Computed properties of Sr2MnZnO2Se2 (P3m1)

This crystal was built from Sr2MnZnO2S2 (P3m1) by replacing S by Se.

Structure relaxed by r2SCAN in the program VASP. Also run on that structure: the hybrid HSE06 (VASP) and local-orbital LDA+U (SIESTA; U = 3.5 eV on Mn 3d). Relaxed separately: PBEsol (VASP).

Computing times, on virtual CPUs of a shared Intel Xeon server
Method | k-points | One run
r2SCAN (VASP) | 7×7×2 | not given
PBEsol (VASP) | 7×7×2 | not given
LDA+U (SIESTA) | 7×7×2 | 79 s on 4 CPUs
rSCAN (GPAW) | 7×7×2 | not given
HSE06 (VASP) | 4×4×1 | not given
N12-SX (VASP) | 4×4×1 | not given
PBEsol+DMFT (w2dynamics) | 10×10×4 | not given
One run is the wall time to compute the 8-atom cell from scratch, at fixed geometry with those k-points, plus any analysis of its bands, orbitals and charges, which differs between methods. DMFT's k-points and times are for primitive cells, which can have fewer atoms, and one run covers its bands and all the iterations of its loop.

The formation energy's elemental references include antiferromagnetic fcc Mn. Optical values are for the mean permittivity over polarisations, from direct transitions, broadened by 0.1 eV or more, and lack excitons, local fields and phonons. They have a k-mesh of their own (10×10×4), which can leave them a few per cent off. For HSE06 they come from the transitions of r2SCAN, all moved by the difference between the direct gaps, which can jump by a few tenths of an eV where that gap changes its k-point or its bands. The onset of absorption is not the band gap. In tests on known crystals, it was typically 23% too low in PBEsol and 8% too low in r2SCAN, but 9% too high with the hybrid HSE06. Where d or f shells are partly filled, semilocal DFT can put their empty levels several eV too low, or make an insulator a metal, and the spectrum is then far off. In tests on transparent crystals, the index at 589 nm was typically 11% too high in PBEsol and 6% too high in r2SCAN, and 3 or 4% off with the hybrid HSE06. The spins were started parallel, and another order may lie lower. A review of the runs doubts the onset of strong absorption (10 per μm) from PBEsol (VASP), HSE06 (VASP) and N12-SX (VASP), as the result may have an error that comes from the set-up or the analysis.

Property | r2SCAN | HSE06 | PBEsol | LDA+U
Band gap (eV) | 1.37 | 2.17 | 0.58 | 1.13
Formation energy (eV/atom) | −2.057 | n/a | −1.743 | n/a
Spin moment per atom (μB) | 0.62 | 0.62 | 0.62 | 0.62
Volume per atom (Å³) | 21.22 | n/a | 20.60 | n/a
Onset of strong absorption (10 per μm), in eV | 3.73 | 4.44 | 3.17 | n/a
Reflectance at 589 nm (%) | 16.5 | 14.3 | 20.3 | n/a

In r2SCAN the valence edge is mainly Se p and Mn d; the conduction edge is mainly Zn s and Se s. TM in the program VASP has no result, as its relaxation didn't settle in 14 steps. Dynamical mean-field theory (PBEsol+DMFT in w2dynamics; U = 6.8 eV and J = 0.76 eV on Mn d; a static U of 8 eV on O p and 3 eV on Se p) describes the paramagnet at 600 K. Such results depend on U and J, and a gap is typically 0.6 eV off. The paramagnet is an insulator, whose gap is set by a wide band with few states. It has a gap of about 2.1 eV and unscreened d moments of up to 4.8 μB.

At 0 K, the machine-learned potential PET-OMat-S finds no imaginary vibration in a supercell of 32 atoms.

The crystal is trigonal (P3m1). Its primitive cell in extended XYZ format, in Å:
8
Lattice="4.0593 0 0 -2.0297 3.5155 0 0 0 11.8945" pbc="T T T"
O 2.03 1.172 0.777
O 2.03 1.172 6.67
Se 0 0 3.599
Se 0 2.344 9.625
Mn 2.03 1.172 8.597
Zn 2.03 1.172 2.664
Sr 0 0 0.063
Sr 0 2.344 5.943

Sr has 3 O at 2.45 Å; Mn has 1 O at 1.93 and 3 Se at 2.56 Å; Zn has 1 O at 1.89 and 3 Se at 2.52 Å.